Relaxed structures: Rh4AuMg3

The Mg and Au atoms of Rh4AuMg3 were arranged in different patterns on the sites that they share. All patterns used one cell of 16 atoms with 8 of these sites, and the atoms and the lattice relaxed.

Rh4AuMg3 (I41/amd), relaxed in PBEsol (VASP):
{"group": "I4_1/amd", "origin": 2, "cell": {"a": 6.197, "c": 12.295}, "sites": [["Au", "4a", 0, 0.25, 0.875], ["Mg", "4b", 0, 0.25, 0.375], ["Mg", "8e", 0, 0.25, 0.1179], ["Rh", "16f", 0.2405, 0, 0.5]]}

Rh4AuMg3 (I4/mmm), relaxed in PBEsol (VASP):
{"group": "I4/mmm", "cell": {"a": 6.171, "c": 12.381}, "sites": [["Au", "4e", 0, 0, 0.1251], ["Mg", "4e", 0, 0, 0.3713], ["Mg", "8g", 0, 0.5, 0.1246], ["Rh", "8f", 0.25, 0.25, 0.25], ["Rh", "8h", 0.2457, 0.2457, 0.5]]}

Rh4AuMg3 (Cmmm), relaxed in r2SCAN (VASP):
{"group": "Cmmm", "cell": {"a": 6.204, "b": 12.209, "c": 3.158}, "sites": [["Au", "2b", 0, 0.5, 0], ["Mg", "2a", 0, 0, 0], ["Mg", "4i", 0, 0.2578, 0], ["Rh", "8q", 0.2384, 0.1253, 0.5]]}

Rh4AuMg3 (Cmmm), relaxed in PBEsol (VASP):
{"group": "Cmmm", "cell": {"a": 6.153, "b": 12.189, "c": 3.155}, "sites": [["Au", "2b", 0, 0.5, 0], ["Mg", "2a", 0, 0, 0], ["Mg", "4i", 0, 0.2566, 0], ["Rh", "8q", 0.2418, 0.1249, 0.5]]}
